Relaxed structures: Ni3Cu3Al2

The amount of Pd in Ni3Cu3Al2 was varied, by putting it in place of one Ni atom (next to 12 Ni) in cells of 32 and 16 atoms. In each cell the atoms and the lattice relaxed.

Ni3Cu3Al2 (P3m1), spin-polarized, relaxed in PBEsol (VASP):
{"group": "P3m1", "cell": {"a": 2.606, "c": 16.027}, "sites": [["Al", "1a", 0, 0, 0.0085], ["Al", "1b", "1/3", "2/3", 0.6222], ["Cu", "1a", 0, 0, 0.493], ["Cu", "1a", 0, 0, 0.7511], ["Cu", "1c", "2/3", "1/3", 0.8786], ["Ni", "1a", 0, 0, 0.2499], ["Ni", "1b", "1/3", "2/3", 0.1283], ["Ni", "1c", "2/3", "1/3", 0.3684]]}

Ni3Cu3Al2 (P3m1), spin-polarized, relaxed in GAM (VASP):
{"group": "P3m1", "cell": {"a": 2.64, "c": 16.565}, "sites": [["Al", "1a", 0, 0, 0.0089], ["Al", "1b", "1/3", "2/3", 0.6226], ["Cu", "1a", 0, 0, 0.4942], ["Cu", "1a", 0, 0, 0.7508], ["Cu", "1c", "2/3", "1/3", 0.8794], ["Ni", "1a", 0, 0, 0.2489], ["Ni", "1b", "1/3", "2/3", 0.1269], ["Ni", "1c", "2/3", "1/3", 0.3683]]}

Pd substituting for Ni (next to 12 Ni) in Ni3Cu3Al2 (P3m1), 8.33% Pd, spin-polarized, relaxed in PBEsol (VASP):
{"group": "P3m1", "cell": {"a": 5.229, "c": 16.114}, "sites": [["Al", "1a", 0, 0, 0.0077], ["Al", "1c", "2/3", "1/3", 0.6231], ["Al", "3d", 0.1666, 0.3331, 0.6229], ["Al", "3d", 0.5002, 0.0005, 0.0067], ["Cu", "1a", 0, 0, 0.4939], ["Cu", "1a", 0, 0, 0.7508], ["Cu", "1b", "1/3", "2/3", 0.8777], ["Cu", "3d", 0.0002, 0.5001, 0.751], ["Cu", "3d", 0.0012, 0.5006, 0.4951], ["Cu", "3d", 0.3329, 0.1665, 0.8777], ["Ni", "1b", "1/3", "2/3", 0.3694], ["Ni", "1c", "2/3", "1/3", 0.1271], ["Ni", "3d", 0.0001, 0.5001, 0.2499], ["Ni", "3d", 0.1696, 0.3392, 0.1249], ["Ni", "3d", 0.343, 0.1715, 0.3719], ["Pd", "1a", 0, 0, 0.2499]]}

Pd substituting for Ni (next to 12 Ni) in Ni3Cu3Al2 (P3m1), 8.33% Pd, spin-polarized, relaxed in GAM (VASP) (doubtful):
{"group": "P3m1", "cell": {"a": 5.303, "c": 16.652}, "sites": [["Al", "1a", 0, 0, 0.0076], ["Al", "1c", "2/3", "1/3", 0.6235], ["Al", "3d", 0.1666, 0.3333, 0.6233], ["Al", "3d", 0.5002, 0.0005, 0.0073], ["Cu", "1a", 0, 0, 0.4957], ["Cu", "1a", 0, 0, 0.7504], ["Cu", "1b", "1/3", "2/3", 0.8787], ["Cu", "3d", 0.0001, 0.5001, 0.7505], ["Cu", "3d", 0.0005, 0.5002, 0.4963], ["Cu", "3d", 0.3332, 0.1666, 0.8787], ["Ni", "1b", "1/3", "2/3", 0.3692], ["Ni", "1c", "2/3", "1/3", 0.1259], ["Ni", "3d", 0.1688, 0.3376, 0.1235], ["Ni", "3d", 0.34, 0.17, 0.3716], ["Ni", "3d", 0.5, 0, 0.2489], ["Pd", "1a", 0, 0, 0.2487]]}

Pd substituting for Ni (next to 12 Ni) in Ni3Cu3Al2 (P3m1), 16.7% Pd, spin-polarized, relaxed in PBEsol (VASP):
16
Lattice="2.6319 0 0 -1.3159 2.2793 0 0 0 32.2413" pbc="T T T"
Ni 0 1.52 1.878
Pd 0 0 4.021
Ni 1.316 0.76 6.132
Cu 0 0 8.096
Al 0 1.52 10.15
Cu 0 0 12.203
Cu 1.316 0.76 14.236
Al 0 0 16.308
Ni 0 1.52 18.217
Ni 0 0 20.152
Ni 1.316 0.76 22.034
Cu 0 0 24.019
Al 0 1.52 26.075
Cu 0 0 28.13
Cu 1.316 0.76 30.164
Al 0 0 32.236

Pd substituting for Ni (next to 12 Ni) in Ni3Cu3Al2 (P3m1), 16.7% Pd, spin-polarized, relaxed in GAM (VASP) (doubtful):
16
Lattice="2.6688 0 0 -1.3344 2.3112 0 0 0 33.3787" pbc="T T T"
Al 0 0 0.011
Ni 0 1.541 1.937
Pd 0 0 4.144
Ni 1.334 0.77 6.324
Cu 0 0 8.389
Al 0 1.541 10.506
Cu 0 0 12.622
Cu 1.334 0.77 14.752
Al 0 0 16.888
Ni 0 1.541 18.834
Ni 0 0 20.844
Ni 1.334 0.77 22.811
Cu 0 0 24.891
Al 0 1.541 27.009
Cu 0 0 29.126
Cu 1.334 0.77 31.255
